Relaxed structures from a DFT study of β-Ga2O3 (C2/m) with Mo on 8.33% of the Ga sites (3.2×10²¹ cm⁻³); periodic array of neutral dopants, site beside 6 O, at the undoped r2SCAN lattice

They can include metastable forms, forms that only their symmetry keeps from distorting, and reference structures, such as a clean host or a free molecule. Many lattices were held, and may come from another functional.

A doped cell (11 Ga, 1 Mo and 18 O atoms, net moment 3 μB), relaxed in r2SCAN on the undoped crystal's lattice:
30
Lattice="-1.3886 0 5.6408 6.1282 4.5596 0.0024 -6.1282 4.5596 -0.0024" pbc="T T T"
O 1.951 3.04 0.304
O -4.093 4.554 0.334
O 2.036 6.086 0.336
Ga -2.196 1.552 1.034
Ga -2.196 4.527 1.034
Mo -2.207 7.599 1.019
O -0.29 1.507 1.394
O -0.291 4.572 1.394
O -0.194 7.599 1.444
Ga 0.682 3.04 1.67
Ga -5.368 4.576 1.677
Ga 0.76 6.063 1.679
O -2.576 3.04 2.205
O 3.501 4.665 2.236
O -2.627 5.975 2.234
O 1.209 3.04 3.433
O -4.953 4.553 3.454
O 1.176 6.086 3.456
Ga -2.096 3.04 3.975
Ga 4.036 4.584 3.977
Ga -2.093 6.055 3.975
O -1.089 1.53 4.26
O -1.089 4.55 4.26
O -1.134 7.599 4.263
Ga 0.804 1.511 4.578
Ga 0.804 4.569 4.578
Ga 0.792 7.599 4.598
O -3.417 3.04 5.29
O 2.697 4.639 5.268
O -3.431 6 5.266
